Relaxed structures: Ga4Al3N5P2

In Ga4Al3N5P2, a fraction x of the P atoms was replaced by As. Every composition used one cell of 14 atoms with 2 of these sites, and the atoms and the lattice relaxed.

Ga4Al3N5AsP (Cm), relaxed in PBEsol:
{"group": "Cm", "cell": {"a": 25.126, "b": 3.307, "c": 4.558, "beta": 100.07}, "sites": [["Al", "2a", 0.0162, 0, 0.1262], ["Al", "2a", 0.3391, 0.5, 0.8123], ["Al", "2a", 0.4085, 0, 0.477], ["As", "2a", 0.0042, 0.5, 0.7369], ["Ga", "2a", 0.0904, 0.5, 0.5751], ["Ga", "2a", 0.1508, 0, 0.1326], ["Ga", "2a", 0.2154, 0.5, 0.6952], ["Ga", "2a", 0.2791, 0, 0.2562], ["N", "2a", 0.0886, 0, 0.335], ["N", "2a", 0.1524, 0.5, 0.8947], ["N", "2a", 0.2149, 0, 0.4507], ["N", "2a", 0.2795, 0.5, 0.0144], ["N", "2a", 0.3397, 0, 0.5943], ["P", "2a", 0.4212, 0.5, 0.1492]]}

Ga4Al3N5As2 (Cm), relaxed in PBEsol:
{"group": "Cm", "cell": {"a": 26.033, "b": 3.244, "c": 4.5, "beta": 99.69}, "sites": [["Al", "2a", 0.0199, 0, 0.1376], ["Al", "2a", 0.3345, 0.5, 0.8104], ["Al", "2a", 0.4076, 0, 0.5226], ["As", "2a", 0.0069, 0.5, 0.7147], ["As", "2a", 0.4205, 0.5, 0.1257], ["Ga", "2a", 0.0932, 0.5, 0.5813], ["Ga", "2a", 0.1521, 0, 0.1353], ["Ga", "2a", 0.2148, 0.5, 0.6951], ["Ga", "2a", 0.2772, 0, 0.2562], ["N", "2a", 0.0911, 0, 0.331], ["N", "2a", 0.1539, 0.5, 0.8935], ["N", "2a", 0.2147, 0, 0.4483], ["N", "2a", 0.2769, 0.5, 0.0105], ["N", "2a", 0.3366, 0, 0.588]]}
